Crystal record: Mg3Sn3S4Se2 (P2/c)

Mg3Sn3S4Se2 was built from Pb3S2Se (P-3m1; itself made from PbS by substitution) by replacing Pb by Sn, then making a 2 + 2 superlattice of Sn and Mg (11-20) planes ({110} on the underlying cubic axes).

The geometry is from PBE (VASP, 450 eV cutoff) under symmetry constraints. Single-point runs followed with r2SCAN (VASP). Values from the machine-learned potential MACE-MPA-0 follow a separate relaxation.

Computing times, on virtual CPUs of a shared server
Method | k-points | One run
PBE (VASP) | 3×3×2 | 4.9 min on 2 CPUs
r2SCAN (VASP) | 3×3×2 | 4.2 min on 6 CPUs
MACE-MPA-0 | n/a | under 1 s on 1 CPU
One run is the wall time to compute the 24-atom cell from scratch, at fixed geometry with those k-points, plus any analysis of its bands, orbitals and charges, which differs between methods.

A machine-learned potential finds that this structure, once disturbed, distorts and gains at least 7 meV per atom. The formation energy's elemental references include the S8 molecule.

data_Mg3Sn3S4Se2
_symmetry_space_group_name_H-M 'P2/c'
_symmetry_Int_Tables_number 13
_cell_length_a 9.693
_cell_length_b 8.133
_cell_length_c 6.955
_cell_angle_alpha 90
_cell_angle_beta 91.85
_cell_angle_gamma 90
loop_
_atom_site_label
_atom_site_fract_x
_atom_site_fract_y
_atom_site_fract_z
S1 0.3358 0.6039 0.0959
S2 0.3392 0.1676 0.0841
Se1 0 0.3912 0.25
Se2 0 0.152 0.75
Mg1 0.1832 0.6202 0.4168
Sn1 0.1732 0.1329 0.4101
Mg2 0.5 0.3805 0.25
Sn2 0.5 0.1429 0.75

Band gap (eV): PBE gives 0.73, r2SCAN gives 0.93
Formation energy (eV/atom): PBE gives −0.828, MACE-MPA-0 gives −0.828
Volume per atom (Å³): PBE gives 22.83, MACE-MPA-0 gives 22.76
Harmonic-mean electron mass (m_e): PBE gives 0.257

In PBE the gap is indirect; the valence edge is mainly S p and Sn s.

At 0 K, MACE-MPA-0 finds it unstable against strain.